Relaxed structures: ScInGaAlN4

One point defect at a time was put into ScInGaAlN4: In-on-Al antisite; Sc-on-In antisite. The perfect cell has 32 atoms. Its lattice was held, and the atoms relaxed.

A neutral In-on-Al antisite in ScInGaAlN4 (P2/m), 32-atom cell, relaxed in PBEsol (VASP):
{"group": "C2/m", "cell": {"a": 12.342, "b": 6.199, "c": 8.667, "beta": 90.67}, "sites": [["Al", "2b", 0, 0.5, 0], ["Al", "4i", 0.2492, 0, 0.4992], ["Ga", "8j", 0.127, 0.2543, 0.2536], ["In", "2a", 0, 0, 0], ["In", "2c", 0, 0, 0.5], ["In", "2d", 0, 0.5, 0.5], ["In", "4i", 0.2474, 0, 0.0008], ["N", "4i", 0.0028, 0.5, 0.2394], ["N", "4i", 0.0038, 0, 0.2534], ["N", "4i", 0.2469, 0, 0.2631], ["N", "4i", 0.2498, 0.5, 0.263], ["N", "8j", 0.1198, 0.2648, 0.0085], ["N", "8j", 0.1371, 0.2538, 0.4933], ["Sc", "8j", 0.126, 0.2519, 0.7464]]}

A neutral Sc-on-In antisite in ScInGaAlN4 (P2/m), 32-atom cell, relaxed in PBEsol (VASP):
{"group": "C2/m", "cell": {"a": 12.342, "b": 6.199, "c": 8.667, "beta": 90.67}, "sites": [["Al", "2a", 0, 0, 0], ["Al", "2b", 0, 0.5, 0], ["Al", "4i", 0.2496, 0.5, 0.4991], ["Ga", "8j", 0.1234, 0.249, 0.2516], ["In", "2d", 0, 0.5, 0.5], ["In", "4i", 0.2496, 0.5, 0.0006], ["N", "4i", 0.0007, 0, 0.7552], ["N", "4i", 0.0017, 0.5, 0.2381], ["N", "4i", 0.2448, 0.5, 0.2616], ["N", "4i", 0.2455, 0, 0.2616], ["N", "8j", 0.1137, 0.2485, 0.008], ["N", "8j", 0.1339, 0.2468, 0.4959], ["Sc", "2c", 0, 0, 0.5], ["Sc", "8j", 0.1261, 0.2501, 0.7502]]}
